Relaxed structures: NiTi

Shear strain was applied to NiTi between [100] and [010]. The strain is the decrease of the right angle between them, in hundredths of a radian. Only the atoms relaxed in the strained cells.

NiTi (P21/m), relaxed in AM05 (VASP):
{"group": "P2_1/m", "cell": {"a": 2.868, "b": 3.984, "c": 4.858, "beta": 107.19}, "sites": [["Ni", "2e", 0.4154, 0.25, 0.8312], ["Ti", "2e", 0.1435, 0.25, 0.2868]]}

NiTi (P21/m), +1.2% shear strain between [100] and [010], relaxed in r2SCAN (our DFT code):
{"group": "P-1", "cell": {"a": 2.907, "b": 3.974, "c": 4.903, "alpha": 89.8, "beta": 72.79, "gamma": 89.31}, "sites": [["Ni", "2i", 0.4148, 0.25, 0.1706], ["Ti", "2i", 0.142, 0.25, 0.7157]]}

NiTi (P21/m), +1.2% shear strain between [100] and [010], relaxed in PBEsol (our DFT code) (doubtful: it relaxed to a cell whose proportions differ from the given one's by over 8%):
{"group": "P-1", "cell": {"a": 2.883, "b": 3.969, "c": 4.86, "alpha": 89.8, "beta": 72.88, "gamma": 89.31}, "sites": [["Ni", "2i", 0.4156, 0.25, 0.1699], ["Ti", "2i", 0.1424, 0.25, 0.714]]}

NiTi (P21/m), +2.4% shear strain between [100] and [010], relaxed in r2SCAN (our DFT code):
{"group": "P-1", "cell": {"a": 2.907, "b": 3.974, "c": 4.903, "alpha": 89.6, "beta": 72.79, "gamma": 88.62}, "sites": [["Ni", "2i", 0.4148, 0.25, 0.1706], ["Ti", "2i", 0.1421, 0.25, 0.7156]]}

NiTi (P21/m), +2.4% shear strain between [100] and [010], relaxed in PBEsol (our DFT code) (doubtful: it relaxed to a cell whose proportions differ from the given one's by over 8%):
{"group": "P-1", "cell": {"a": 2.883, "b": 3.969, "c": 4.86, "alpha": 89.6, "beta": 72.88, "gamma": 88.62}, "sites": [["Ni", "2i", 0.4156, 0.25, 0.1698], ["Ti", "2i", 0.1424, 0.25, 0.7139]]}

NiTi (P21/m), +3.6% shear strain between [100] and [010], relaxed in r2SCAN (our DFT code):
{"group": "P-1", "cell": {"a": 2.907, "b": 3.975, "c": 4.903, "alpha": 89.39, "beta": 72.79, "gamma": 87.94}, "sites": [["Ni", "2i", 0.4149, 0.25, 0.1705], ["Ti", "2i", 0.1421, 0.25, 0.7155]]}

NiTi (P21/m), +3.6% shear strain between [100] and [010], relaxed in PBEsol (our DFT code) (doubtful: it relaxed to a cell whose proportions differ from the given one's by over 8%):
{"group": "P-1", "cell": {"a": 2.883, "b": 3.969, "c": 4.86, "alpha": 89.39, "beta": 72.88, "gamma": 87.94}, "sites": [["Ni", "2i", 0.4156, 0.25, 0.1697], ["Ti", "2i", 0.1425, 0.25, 0.7138]]}

NiTi (P21/m), +3.6% shear strain between [100] and [010], relaxed in AM05 (VASP):
{"group": "P-1", "cell": {"a": 2.869, "b": 3.983, "c": 4.854, "alpha": 89.39, "beta": 72.97, "gamma": 87.94}, "sites": [["Ni", "2i", 0.4164, 0.75, 0.1686], ["Ti", "2i", 0.1428, 0.75, 0.713]]}
